Relaxed structures: NaLaHfTiO6

In NaLaHfTiO6, every Na atom was replaced by Li or K. Each began in the structure of NaLaHfTiO6, and the atoms and the lattice relaxed within its symmetry.

NaLaHfTiO6 (F-43m), unstable to distortion according to a learned potential, relaxed in r2SCAN (VASP):
{"group": "F-43m", "cell": {"a": 7.946}, "sites": [["Hf", "4a", 0, 0, 0], ["La", "4c", 0.25, 0.25, 0.25], ["Na", "4d", 0.25, 0.25, 0.75], ["O", "24f", 0, 0, 0.2561], ["Ti", "4b", 0, 0, 0.5]]}

NaLaHfTiO6 (F-43m), unstable to distortion according to a learned potential, relaxed in PBEsol (VASP):
{"group": "F-43m", "cell": {"a": 7.922}, "sites": [["Hf", "4a", 0, 0, 0], ["La", "4c", 0.25, 0.25, 0.25], ["Na", "4d", 0.25, 0.25, 0.75], ["O", "24f", 0, 0, 0.2563], ["Ti", "4b", 0, 0, 0.5]]}

LiLaHfTiO6 (F-43m), unstable to distortion according to a learned potential, relaxed in PBEsol (VASP):
{"group": "F-43m", "cell": {"a": 7.904}, "sites": [["Hf", "4a", 0, 0, 0], ["La", "4c", 0.25, 0.25, 0.25], ["Li", "4d", 0.25, 0.25, 0.75], ["O", "24f", 0, 0, 0.2563], ["Ti", "4b", 0, 0, 0.5]]}

KLaHfTiO6 (F-43m), unstable to distortion according to a learned potential, relaxed in r2SCAN (VASP):
{"group": "F-43m", "cell": {"a": 7.997}, "sites": [["Hf", "4a", 0, 0, 0], ["K", "4d", 0.25, 0.25, 0.75], ["La", "4c", 0.25, 0.25, 0.25], ["O", "24f", 0, 0, 0.256], ["Ti", "4b", 0, 0, 0.5]]}
